Relaxed structures: CuInO2

In CuInO2 at 1.5 GPa, every In atom was replaced by Al or Sc. Each began in the structure of CuInO2, and the atoms and the lattice relaxed at 1.5 GPa within its symmetry.

CuInO2 (R3m), at 1.5 GPa, relaxed in PBE (GPAW):
{"group": "R3m", "cell": {"a": 3.471, "c": 16.129}, "sites": [["Cu", "3a", 0, 0, 0.5156], ["In", "3a", 0, 0, 0.9955], ["O", "3a", 0, 0, 0.3739], ["O", "3a", 0, 0, 0.865]]}

CuAlO2 (R3m), at 1.5 GPa, relaxed in PBE (GPAW) (doubtful):
{"group": "R3m", "cell": {"a": 3.124, "c": 16.187}, "sites": [["Al", "3a", 0, 0, 0.9973], ["Cu", "3a", 0, 0, 0.4998], ["O", "3a", 0, 0, 0.3622], ["O", "3a", 0, 0, 0.8907]]}

CuScO2 (R3m), at 1.5 GPa, relaxed in PBE (GPAW):
{"group": "R3m", "cell": {"a": 3.468, "c": 14.745}, "sites": [["Cu", "3a", 0, 0, 0.4862], ["O", "3a", 0, 0, 0.1308], ["O", "3a", 0, 0, 0.6332], ["Sc", "3a", 0, 0, 0.9998]]}
